Relaxed structures from a DFT study of interstitial C in As2Te3 (C2/m)

They can include metastable forms and reference structures, such as a clean host or a free molecule. Learned potentials proposed many of the starting structures, and made any amorphous part.

A periodic cell (As20CTe30, charge +2), relaxed in r2SCAN+rVV10:
51
Lattice="-0.8559 0 9.9521 7.3066 -10.0542 0.0239 7.3066 10.0542 0.0239" pbc="T T T"
Te 5.424 -2.033 0.343
Te 12.717 -0.039 0.329
Te 5.449 -6.079 0.387
Te 5.379 2.009 0.364
Te 5.411 6.075 0.389
As 2.85 2.066 1.279
As 2.86 -2.102 1.387
As 10.162 0.008 1.408
As 10.185 -3.953 1.526
As 10.226 3.999 1.488
Te 7.36 -7.95 2.715
Te 7.589 -0.001 2.738
Te 7.509 -3.972 2.776
Te 7.549 4.041 2.779
Te 7.535 8.056 2.803
Te 3.681 4.002 3.328
Te 3.71 -4 3.367
Te 10.999 -2.056 3.403
Te 4.014 0.002 3.438
Te 11.01 1.988 3.472
As 8.499 -6.034 4.228
As 8.529 -1.982 4.306
As 8.517 2.02 4.274
As 8.557 6.029 4.304
As 0.595 0.11 4.442
C 2.478 0.502 4.648
As 5.372 1.984 5.576
As 5.146 -6.093 5.686
As 5.189 -2.034 5.714
As 5.095 6.017 5.658
As 12.376 -0.009 5.77
Te 2.727 1.836 6.238
Te 9.967 -4.095 6.67
Te 2.747 -2.077 6.696
Te 9.932 -0.024 6.689
Te 10.004 4.015 6.659
Te 6.266 0.014 7.129
Te 6.176 4.015 7.141
Te 6.159 8 7.148
Te 6.194 -8.073 7.172
Te 6.214 -4.089 7.166
As 3.588 -4.092 8.503
As 10.825 -1.948 8.544
As 3.618 -0.125 8.644
As 10.929 2.005 8.681
As 3.629 4.189 8.677
Te 8.366 -6.048 9.612
Te 1.086 -0.059 9.59
Te 8.342 -1.998 9.691
Te 8.369 2.016 9.708
Te 8.396 5.971 9.686

A periodic cell (As20CTe30, charge +1, atomic moments summing to 0.6 μB), relaxed in r2SCAN+rVV10:
51
Lattice="-0.8559 0 9.9521 7.3066 -10.0542 0.0239 7.3066 10.0542 0.0239" pbc="T T T"
Te 5.486 -2.052 0.232
Te 5.445 -6.08 0.364
Te 12.714 -0.022 0.386
Te 5.345 2.001 0.378
Te 5.435 6.079 0.391
As 2.98 -2.163 1.292
As 10.181 0.052 1.413
As 10.223 3.969 1.41
As 10.175 -3.884 1.455
As 2.862 2.065 1.452
Te 7.51 0.018 2.726
Te 7.542 -3.894 2.758
Te 7.54 4.043 2.771
Te 7.878 8.107 2.921
Te 7.426 -7.802 2.985
Te 3.833 -4.11 3.342
Te 3.826 -0.192 3.312
Te 11.012 -1.976 3.379
Te 10.966 1.977 3.427
Te 3.752 4.071 3.364
C 1.873 -0.591 3.85
As 8.481 2.013 4.241
As 8.595 -5.809 4.316
As 8.54 -1.914 4.271
As 8.712 5.892 4.319
As 0.832 0.567 4.942
As 5.014 1.93 5.482
As 5.126 -1.992 5.645
As 5.185 -6.052 5.736
As 5.151 6.004 5.698
As 12.564 -0.006 5.846
Te 2.512 1.99 6.506
Te 2.697 -2.075 6.632
Te 10.018 -4.023 6.664
Te 10.073 -0.006 6.662
Te 10.025 3.96 6.65
Te 6.149 0.064 7.045
Te 6.13 3.901 7.041
Te 6.208 -4.037 7.148
Te 6.228 7.977 7.239
Te 6.185 -8.005 7.333
As 3.599 -4.045 8.477
As 10.885 -1.938 8.555
As 3.57 -0.075 8.62
As 10.89 2.009 8.632
As 3.602 4.156 8.705
Te 8.368 -1.981 9.628
Te 8.342 2.014 9.646
Te 8.39 5.959 9.627
Te 8.368 -6.024 9.715
Te 1.075 -0.061 9.692

A periodic cell (As20CTe30, charge +2), relaxed in r2SCAN+rVV10:
51
Lattice="-0.8559 0 9.9521 7.3066 -10.0542 0.0239 7.3066 10.0542 0.0239" pbc="T T T"
Te 5.432 -2.014 0.329
Te 12.713 -0.034 0.303
Te 5.467 -6.087 0.377
Te 5.4 2.011 0.357
Te 5.417 6.063 0.367
As 2.864 2.056 1.287
As 2.866 -2.086 1.383
As 10.176 -0.012 1.419
As 10.176 -3.96 1.501
As 10.242 4.007 1.477
Te 7.395 -7.946 2.718
Te 7.547 -3.978 2.806
Te 7.617 0.009 2.798
Te 7.594 4.033 2.821
Te 7.569 8.042 2.812
Te 3.719 4.001 3.325
Te 3.746 -3.993 3.365
Te 11.045 -2.061 3.397
Te 4.03 0.004 3.47
Te 11.067 1.998 3.462
As 8.543 -6.046 4.244
As 8.589 -1.984 4.328
As 8.586 2.02 4.316
As 8.6 6.025 4.327
As 0.586 0.102 4.436
C 2.462 0.47 4.667
As 5.333 1.986 5.552
As 5.043 6.02 5.632
As 5.066 -6.101 5.657
As 5.156 -2.019 5.701
As 12.307 0 5.74
Te 2.697 1.841 6.236
Te 9.924 -4.097 6.671
Te 2.723 -2.073 6.713
Te 9.875 -0.021 6.697
Te 9.943 4.029 6.675
Te 6.151 -8.068 7.132
Te 6.183 -4.088 7.12
Te 6.242 0.026 7.112
Te 6.149 4.026 7.112
Te 6.115 8.004 7.112
As 3.614 -4.086 8.528
As 10.829 -1.969 8.547
As 3.61 -0.111 8.629
As 10.902 2.014 8.662
As 3.655 4.161 8.678
Te 8.367 -6.058 9.633
Te 1.077 -0.053 9.598
Te 8.332 -1.999 9.7
Te 8.359 2.008 9.737
Te 8.404 5.996 9.698

A periodic cell (As20CTe30, charge +1, atomic moments summing to 0.6 μB), relaxed in r2SCAN+rVV10:
51
Lattice="-0.8559 0 9.9521 7.3066 -10.0542 0.0239 7.3066 10.0542 0.0239" pbc="T T T"
Te 5.51 -2.055 0.216
Te 5.443 -6.077 0.35
Te 12.714 -0.021 0.377
Te 5.366 2.012 0.364
Te 5.439 6.068 0.376
As 2.995 -2.154 1.29
As 10.17 0.032 1.419
As 2.868 2.046 1.446
As 10.222 3.966 1.42
As 10.17 -3.881 1.463
Te 7.565 -3.897 2.803
Te 7.525 0.022 2.777
Te 7.556 4.051 2.814
Te 7.898 8.107 2.936
Te 7.462 -7.786 2.99
Te 3.897 -4.11 3.341
Te 3.852 -0.182 3.343
Te 11.06 -1.961 3.376
Te 11.011 1.978 3.415
Te 3.813 4.077 3.365
C 1.888 -0.591 3.864
As 8.663 -5.81 4.333
As 8.595 -1.917 4.289
As 8.533 2.02 4.259
As 8.779 5.899 4.33
As 0.812 0.557 4.926
As 4.958 1.94 5.462
As 5.083 -1.991 5.623
As 5.128 -6.052 5.711
As 5.096 5.994 5.694
As 12.518 -0.011 5.823
Te 2.47 1.99 6.51
Te 2.662 -2.065 6.632
Te 9.963 -4.014 6.665
Te 10.037 -0.01 6.67
Te 9.969 3.961 6.652
Te 6.12 0.063 7.013
Te 6.114 3.913 7.025
Te 6.193 -4.047 7.107
Te 6.195 7.986 7.214
Te 6.143 -8.009 7.301
As 3.607 -4.051 8.47
As 10.884 -1.95 8.562
As 3.584 -0.077 8.61
As 10.869 1.998 8.631
As 3.618 4.133 8.694
Te 8.348 -1.995 9.637
Te 8.39 5.979 9.643
Te 8.373 -6.027 9.735
Te 1.071 -0.059 9.698
Te 8.32 2.019 9.656
